Relaxed structures: WTiC2

Films of WTiC2 with (10-10) faces were cut to different thicknesses. Each has the bulk's composition, and bare surfaces. The in-plane lattice was held at the bulk's, and all atoms relaxed.

WTiC2 (P31m), relaxed in PBEsol:
{"group": "P31m", "cell": {"a": 5.141, "c": 5.774}, "sites": [["C", "3c", 0, 0.3893, 0.5028], ["C", "3c", 0, 0.4205, 0.9993], ["Ti", "1a", 0, 0, 0.9826], ["Ti", "2b", "1/3", "2/3", 0.2473], ["W", "1a", 0, 0, 0.5163], ["W", "2b", "1/3", "2/3", 0.7501]]}

WTiC2 (P31m), relaxed in r2SCAN+SOC:
{"group": "P31m", "cell": {"a": 5.193, "c": 5.777}, "sites": [["C", "3c", 0, 0.3853, 0.5039], ["C", "3c", 0, 0.4129, 0.9987], ["Ti", "1a", 0, 0, 0.9783], ["Ti", "2b", "1/3", "2/3", 0.2463], ["W", "1a", 0, 0, 0.5197], ["W", "2b", "1/3", "2/3", 0.7508]]}

The (10-10) surface of WTiC2 (P31m), 5.9 Å film, relaxed in r2SCAN:
16
Lattice="5.1957 0 0 0 5.7768 0 0 0 17.4524" pbc="T T F"
C 0.822 1.004 6.269
C 1.15 3.999 6.261
W 2.101 2.437 6.545
Ti 2.222 5.453 7.014
W 5.163 1.166 8.008
C 3.503 2.551 8.035
Ti 5.168 3.938 7.989
C 3.747 5.444 8.512
C 1.15 5.444 8.941
W 2.565 1.166 9.444
C 0.905 2.551 9.418
Ti 2.57 3.938 9.464
Ti 4.82 5.453 10.438
W 4.699 2.437 10.907
C 3.419 1.004 11.183
C 3.748 3.999 11.192

The (10-10) surface of WTiC2 (P31m), 5.9 Å film, relaxed in PBEsol:
16
Lattice="5.1412 0 0 0 5.7739 0 0 0 17.4524" pbc="T T F"
C 0.81 1.01 6.263
C 1.142 3.991 6.26
W 2.089 2.433 6.615
Ti 2.207 5.451 7.023
W 5.088 1.155 8.001
Ti 5.107 3.944 7.98
C 3.486 2.56 8.111
C 3.695 5.435 8.527
C 1.125 5.435 8.925
C 0.915 2.56 9.341
W 2.517 1.155 9.451
Ti 2.536 3.944 9.472
Ti 4.777 5.451 10.429
W 4.66 2.433 10.838
C 3.381 1.01 11.189
C 3.713 3.991 11.193

The (10-10) surface of WTiC2 (P31m), 5.9 Å film, relaxed in r2SCAN+SOC:
16
Lattice="5.1933 0 0 0 5.7767 0 0 0 17.4524" pbc="T T F"
C 0.823 1.003 6.271
C 1.146 3.998 6.265
W 2.099 2.436 6.552
Ti 2.22 5.453 7.012
W 5.162 1.166 8.009
C 3.505 2.552 8.036
Ti 5.164 3.94 7.989
C 3.744 5.445 8.51
C 1.148 5.445 8.943
W 2.565 1.166 9.443
C 0.909 2.552 9.417
Ti 2.567 3.94 9.464
Ti 4.817 5.453 10.441
W 4.696 2.436 10.9
C 3.419 1.003 11.181
C 3.743 3.998 11.188

The (10-10) surface of WTiC2 (P31m), 14.8 Å film, relaxed in r2SCAN:
40
Lattice="5.1957 0 0 0 5.7768 0 0 0 26.3573" pbc="T T F"
C 0.866 1.299 6.331
C 1.077 4.187 6.298
Ti 2.148 5.662 6.937
W 2.016 2.732 7.002
W 5.144 1.273 8.062
C 3.691 2.737 8.15
Ti 5.149 4.209 8.057
C 3.698 5.633 8.263
C 1.178 5.64 8.938
C 1.181 2.738 8.967
W 2.678 1.288 9.53
Ti 2.672 4.193 9.534
W 0.03 2.668 10.77
Ti 0.032 5.705 10.797
C 3.222 2.729 11.007
C 3.087 5.655 10.999
W 2.503 1.289 12.474
Ti 2.504 4.215 12.45
C 0.862 2.717 12.552
C 0.921 5.637 12.672
C 3.519 5.637 13.685
C 3.46 2.717 13.805
W 5.101 1.289 13.883
Ti 5.102 4.215 13.907
C 0.624 2.729 15.351
C 0.489 5.655 15.358
W 2.628 2.668 15.588
Ti 2.629 5.705 15.561
W 0.081 1.288 16.828
Ti 0.074 4.193 16.824
C 3.779 2.738 17.39
C 3.776 5.64 17.419
C 1.1 5.633 18.095
C 1.093 2.737 18.208
W 2.546 1.273 18.295
Ti 2.551 4.209 18.301
W 4.614 2.732 19.356
Ti 4.746 5.662 19.42
C 3.464 1.299 20.026
C 3.675 4.187 20.059

The (10-10) surface of WTiC2 (P31m), 14.8 Å film, relaxed in PBEsol:
40
Lattice="5.1412 0 0 0 5.7739 0 0 0 26.3573" pbc="T T F"
C 0.869 1.299 6.347
C 1.118 4.19 6.327
W 2.05 2.719 7.017
Ti 2.171 5.675 6.971
W 5.103 1.281 8.081
Ti 5.129 4.209 8.08
C 3.67 2.75 8.26
C 3.682 5.624 8.359
C 1.183 5.634 8.947
C 1.184 2.743 8.969
W 2.643 1.294 9.559
Ti 2.64 4.189 9.563
W 0.017 2.68 10.769
Ti 0.023 5.69 10.772
C 3.158 2.724 11.043
C 3.003 5.646 11.03
W 2.43 1.282 12.481
Ti 2.439 4.202 12.463
C 0.815 2.712 12.565
C 0.859 5.63 12.67
C 3.43 5.63 13.687
C 3.385 2.712 13.793
W 5.001 1.282 13.876
Ti 5.01 4.202 13.894
C 0.588 2.724 15.314
C 0.433 5.646 15.327
W 2.588 2.68 15.589
Ti 2.594 5.69 15.586
W 0.072 1.294 16.798
Ti 0.069 4.189 16.794
C 3.755 2.743 17.389
C 3.754 5.634 17.41
C 1.112 5.624 17.999
C 1.1 2.75 18.097
W 2.532 1.281 18.277
Ti 2.559 4.209 18.277
W 4.621 2.719 19.341
Ti 4.742 5.675 19.387
C 3.44 1.299 20.011
C 3.689 4.19 20.031

The (10-10) surface of WTiC2 (P31m), 14.8 Å film, relaxed in r2SCAN+SOC:
40
Lattice="5.1933 0 0 0 5.7767 0 0 0 26.3573" pbc="T T F"
C 0.865 1.297 6.333
C 1.076 4.187 6.3
Ti 2.148 5.663 6.936
W 2.014 2.731 7.003
W 5.142 1.273 8.064
C 3.689 2.737 8.148
Ti 5.147 4.209 8.058
C 3.697 5.633 8.265
C 1.179 5.64 8.939
C 1.18 2.739 8.969
W 2.678 1.289 9.53
Ti 2.671 4.193 9.534
W 0.031 2.669 10.77
Ti 0.031 5.704 10.797
C 3.22 2.729 11.007
C 3.085 5.655 11
W 2.501 1.288 12.473
Ti 2.501 4.214 12.45
C 0.861 2.717 12.553
C 0.92 5.639 12.673
C 3.516 5.639 13.685
C 3.458 2.717 13.804
W 5.098 1.288 13.885
Ti 5.098 4.214 13.907
C 0.624 2.729 15.351
C 0.489 5.655 15.357
W 2.628 2.669 15.588
Ti 2.628 5.704 15.56
W 0.081 1.289 16.827
Ti 0.074 4.193 16.823
C 3.777 2.739 17.388
C 3.775 5.64 17.418
C 1.1 5.633 18.092
C 1.092 2.737 18.21
W 2.546 1.273 18.293
Ti 2.551 4.209 18.299
W 4.611 2.731 19.355
Ti 4.745 5.663 19.421
C 3.462 1.297 20.024
C 3.673 4.187 20.057
